Relaxed structures: Co3Cu3Sn2

A uniaxial stress strained Co3Cu3Sn2 along [100]. Positive strain is tensile. Indices refer to the conventional cell of the ordered crystal (Pmm2). The atoms and the rest of the lattice relaxed, so that the only stress is the imposed one.

Co3Cu3Sn2 (Pmm2), spin-polarized, relaxed in PBEsol (VASP):
{"group": "Pmm2", "cell": {"a": 4.239, "b": 5.316, "c": 4.594}, "sites": [["Co", "1a", 0, 0, 0.8063], ["Co", "2g", 0, 0.2461, 0.3376], ["Cu", "1d", 0.5, 0.5, 0.2089], ["Cu", "2h", 0.5, 0.2437, 0.6572], ["Sn", "1b", 0, 0.5, 0.8373], ["Sn", "1c", 0.5, 0, 0.1579]]}

Co3Cu3Sn2 (Pmm2), -2.4% uniaxial strain along [100], spin-polarized, relaxed in PBEsol (VASP):
{"group": "Pmm2", "cell": {"a": 4.138, "b": 5.349, "c": 4.643}, "sites": [["Co", "1a", 0, 0, 0.8061], ["Co", "2g", 0, 0.2482, 0.3382], ["Cu", "1d", 0.5, 0.5, 0.2139], ["Cu", "2h", 0.5, 0.2406, 0.6543], ["Sn", "1b", 0, 0.5, 0.8394], ["Sn", "1c", 0.5, 0, 0.1556]]}

Co3Cu3Sn2 (Pmm2), -1.2% uniaxial strain along [100], spin-polarized, relaxed in PBEsol (VASP):
{"group": "Pmm2", "cell": {"a": 4.188, "b": 5.332, "c": 4.618}, "sites": [["Co", "1a", 0, 0, 0.8062], ["Co", "2g", 0, 0.2472, 0.3379], ["Cu", "1d", 0.5, 0.5, 0.2114], ["Cu", "2h", 0.5, 0.2422, 0.6558], ["Sn", "1b", 0, 0.5, 0.8383], ["Sn", "1c", 0.5, 0, 0.1567]]}

Co3Cu3Sn2 (Pmm2), +1.2% uniaxial strain along [100], spin-polarized, relaxed in PBEsol (VASP):
{"group": "Pmm2", "cell": {"a": 4.29, "b": 5.301, "c": 4.573}, "sites": [["Co", "1a", 0, 0, 0.8067], ["Co", "2g", 0, 0.2449, 0.3371], ["Cu", "1d", 0.5, 0.5, 0.2065], ["Cu", "2h", 0.5, 0.2451, 0.6586], ["Sn", "1b", 0, 0.5, 0.8362], ["Sn", "1c", 0.5, 0, 0.1591]]}

Co3Cu3Sn2 (Pmm2), +2.4% uniaxial strain along [100], spin-polarized, relaxed in PBEsol (VASP):
{"group": "Pmm2", "cell": {"a": 4.341, "b": 5.287, "c": 4.552}, "sites": [["Co", "1a", 0, 0, 0.8072], ["Co", "2g", 0, 0.2435, 0.3366], ["Cu", "1d", 0.5, 0.5, 0.2042], ["Cu", "2h", 0.5, 0.2465, 0.66], ["Sn", "1b", 0, 0.5, 0.8352], ["Sn", "1c", 0.5, 0, 0.1603]]}

Co3Cu3Sn2 (Pmm2), +2.4% uniaxial strain along [100], other dimensions held, spin-polarized, relaxed in PBEsol (VASP):
{"group": "Pmm2", "cell": {"a": 4.341, "b": 5.316, "c": 4.594}, "sites": [["Co", "1a", 0, 0, 0.8059], ["Co", "2g", 0, 0.2441, 0.3378], ["Cu", "1d", 0.5, 0.5, 0.2065], ["Cu", "2h", 0.5, 0.2454, 0.6585], ["Sn", "1b", 0, 0.5, 0.8363], ["Sn", "1c", 0.5, 0, 0.1587]]}
